Crystal record: Ca3PIBr2 (P4/mmm)

Ca3PIBr2 was derived from Ca3AsClBr2 (P4/mmm) by replacing Cl by I, then replacing As by P.

How was it computed?
Our DFT code relaxed the cell in r2SCAN, with our DFT code's soft PAW datasets, plane waves to 500 eV, Gaussian smearing of 0.02 eV. A copy was also relaxed with the hybrid HSE06 (our DFT code) and PBEsol (our DFT code).

Computing times, on virtual CPUs of a shared AMD EPYC server
Method | k-points | One run
r2SCAN (our DFT code) | 4×4×5 | 30 s on 1 CPU
PBEsol (our DFT code) | 4×4×5 | 18 s on 1 CPU
r2SCAN+D3(BJ)+SOC (our DFT code) | 4×4×5 | 43 s on 1 CPU
rMS-RPBEl (VASP) | 4×4×5 | not given
B1WC (VASP) | 3×3×3 | not given
HSE06 (our DFT code) | 3×3×3 | 42 s on 1 CPU
One run is the wall time to compute the 7-atom cell from scratch, at fixed geometry with those k-points, plus any analysis of its bands, orbitals and charges, which differs between methods. Semilocal runs correct the energies, forces and stresses of B1WC (VASP) and HSE06 (our DFT code) for a coarse k-mesh, and a single run's time leaves them out.

Spin-orbit coupling is left out of the properties listed below, though the crystal holds I. The formation energy's elemental references include the Br2 molecule, the I2 molecule and orthorhombic P. The HSE06 k-mesh is coarse, which can put its gap about 0.05 eV off.

Where are the atoms?
The crystal is tetragonal (P4/mmm). Its primitive cell in JSON:
{"lattice_angstrom": [[6.0537, 0.0, 0.0], [0.0, 6.0537, 0.0], [0.0, 0.0, 5.8299]], "species": ["I", "Ca", "Ca", "Ca", "P", "Br", "Br"], "fractional": [[0.5, 0.5, 0.5], [0.0, 0.0, 0.0], [0.0, 0.5, 0.5], [0.5, 0.0, 0.5], [0.0, 0.0, 0.5], [0.0, 0.5, 0.0], [0.5, 0.0, 0.0]]}

What does the calculation predict?
Property | r2SCAN | HSE06 | PBEsol
Band gap (eV) | 1.77 | 2.29 | 1.29
Formation energy (eV/atom) | −1.976 | −1.832 | −1.770
Volume per atom (Å³) | 30.52 | 30.70 | 29.41
Bulk modulus (GPa) | n/a | 36 | 38
Harmonic-mean electron mass (m_e) | 0.376 | 0.368 | 0.334
Harmonic-mean hole mass (m_e) | 0.43 | 0.42 | 0.35

In r2SCAN the gap is direct; the valence edge is mainly P p; the conduction edge is mainly Ca d.

What is known of its stability?
At 0 K, r2SCAN finds a vibration that is very soft or unstable, though HSE06 finds no imaginary vibration at the zone centre.